Relaxed structures: Y2SnN

In Y2SnN, one N atom in 8 was replaced by C or O. All runs used one cell of 32 atoms, in which the atoms and the lattice relaxed.

Y2SnN (P63/mmc), relaxed in r2SCAN+D3(BJ)-ATM:
{"group": "P6_3/mmc", "cell": {"a": 3.535, "c": 15.224}, "sites": [["N", "2a", 0, 0, 0], ["Sn", "2c", "1/3", "2/3", 0.25], ["Y", "4f", "1/3", "2/3", 0.5863]]}

Y2SnN (P63/mmc), relaxed in HSE06:
{"group": "P6_3/mmc", "cell": {"a": 3.532, "c": 15.263}, "sites": [["N", "2a", 0, 0, 0], ["Sn", "2d", "1/3", "2/3", 0.75], ["Y", "4f", "1/3", "2/3", 0.0859]]}

C substituting for N in Y2SnN (P63/mmc), 1 in 8, relaxed in r2SCAN:
{"group": "P-3m1", "cell": {"a": 7.116, "c": 15.309}, "sites": [["C", "1a", 0, 0, 0], ["N", "1b", 0, 0, 0.5], ["N", "3e", 0, 0.5, 0], ["N", "3f", 0, 0.5, 0.5], ["Sn", "2d", "1/3", "2/3", 0.7485], ["Sn", "6i", 0.1693, 0.3386, 0.251], ["Y", "2d", "1/3", "2/3", 0.085], ["Y", "2d", "1/3", "2/3", 0.4151], ["Y", "6i", 0.1665, 0.3329, 0.5862], ["Y", "6i", 0.1673, 0.3345, 0.9129]]}

C substituting for N in Y2SnN (P63/mmc), 1 in 8, relaxed in PBEsol:
{"group": "P-3m1", "cell": {"a": 7.01, "c": 15.311}, "sites": [["C", "1a", 0, 0, 0], ["N", "1b", 0, 0, 0.5], ["N", "3e", 0, 0.5, 0], ["N", "3f", 0, 0.5, 0.5], ["Sn", "2d", "1/3", "2/3", 0.7484], ["Sn", "6i", 0.1683, 0.3366, 0.2508], ["Y", "2d", "1/3", "2/3", 0.0847], ["Y", "2d", "1/3", "2/3", 0.4154], ["Y", "6i", 0.1666, 0.3331, 0.5853], ["Y", "6i", 0.1676, 0.3352, 0.9136]]}

C substituting for N in Y2SnN (P63/mmc), 1 in 8, relaxed in r2SCAN+D3(BJ)-ATM:
{"group": "P-3m1", "cell": {"a": 7.091, "c": 15.269}, "sites": [["C", "1a", 0, 0, 0], ["N", "1b", 0, 0, 0.5], ["N", "3e", 0, 0.5, 0], ["N", "3f", 0, 0.5, 0.5], ["Sn", "2d", "1/3", "2/3", 0.7485], ["Sn", "6i", 0.1691, 0.3383, 0.2509], ["Y", "2d", "1/3", "2/3", 0.0852], ["Y", "2d", "1/3", "2/3", 0.4149], ["Y", "6i", 0.1665, 0.333, 0.5863], ["Y", "6i", 0.1673, 0.3346, 0.9128]]}

C substituting for N in Y2SnN (P63/mmc), 1 in 8, relaxed in HSE06:
{"group": "P-3m1", "cell": {"a": 7.085, "c": 15.313}, "sites": [["C", "1a", 0, 0, 0], ["N", "1b", 0, 0, 0.5], ["N", "3e", 0, 0.5, 0], ["N", "3f", 0, 0.5, 0.5], ["Sn", "2d", "1/3", "2/3", 0.7484], ["Sn", "6i", 0.1688, 0.3377, 0.251], ["Y", "2d", "1/3", "2/3", 0.0849], ["Y", "2d", "1/3", "2/3", 0.4152], ["Y", "6i", 0.1665, 0.333, 0.5858], ["Y", "6i", 0.1672, 0.3345, 0.9133]]}

O substituting for N in Y2SnN (P63/mmc), 1 in 8, relaxed in r2SCAN:
{"group": "P-3m1", "cell": {"a": 7.088, "c": 15.242}, "sites": [["N", "1b", 0, 0, 0.5], ["N", "3e", 0, 0.5, 0], ["N", "3f", 0, 0.5, 0.5], ["O", "1a", 0, 0, 0], ["Sn", "2d", "1/3", "2/3", 0.7505], ["Sn", "6i", 0.1653, 0.3306, 0.2494], ["Y", "2d", "1/3", "2/3", 0.0866], ["Y", "2d", "1/3", "2/3", 0.4136], ["Y", "6i", 0.1667, 0.3334, 0.5859], ["Y", "6i", 0.1686, 0.3373, 0.9138]]}

O substituting for N in Y2SnN (P63/mmc), 1 in 8, relaxed in PBEsol:
{"group": "P-3m1", "cell": {"a": 6.99, "c": 15.212}, "sites": [["N", "1b", 0, 0, 0.5], ["N", "3e", 0, 0.5, 0], ["N", "3f", 0, 0.5, 0.5], ["O", "1a", 0, 0, 0], ["Sn", "2d", "1/3", "2/3", 0.7507], ["Sn", "6i", 0.1658, 0.3317, 0.2494], ["Y", "2d", "1/3", "2/3", 0.0859], ["Y", "2d", "1/3", "2/3", 0.4142], ["Y", "6i", 0.1667, 0.3333, 0.5855], ["Y", "6i", 0.1683, 0.3366, 0.9144]]}

O substituting for N in Y2SnN (P63/mmc), 1 in 8, relaxed in r2SCAN+D3(BJ)-ATM:
{"group": "P-3m1", "cell": {"a": 7.063, "c": 15.199}, "sites": [["N", "1b", 0, 0, 0.5], ["N", "3e", 0, 0.5, 0], ["N", "3f", 0, 0.5, 0.5], ["O", "1a", 0, 0, 0], ["Sn", "2d", "1/3", "2/3", 0.7505], ["Sn", "6i", 0.1653, 0.3306, 0.2494], ["Y", "2d", "1/3", "2/3", 0.0867], ["Y", "2d", "1/3", "2/3", 0.4134], ["Y", "6i", 0.1667, 0.3334, 0.5861], ["Y", "6i", 0.1686, 0.3371, 0.9137]]}

O substituting for N in Y2SnN (P63/mmc), 1 in 8, relaxed in HSE06:
{"group": "P-3m1", "cell": {"a": 7.057, "c": 15.24}, "sites": [["N", "1b", 0, 0, 0.5], ["N", "3e", 0, 0.5, 0], ["N", "3f", 0, 0.5, 0.5], ["O", "1a", 0, 0, 0], ["Sn", "2d", "1/3", "2/3", 0.7505], ["Sn", "6i", 0.1656, 0.3312, 0.2494], ["Y", "2d", "1/3", "2/3", 0.0862], ["Y", "2d", "1/3", "2/3", 0.414], ["Y", "6i", 0.1667, 0.3333, 0.5857], ["Y", "6i", 0.1687, 0.3374, 0.9141]]}
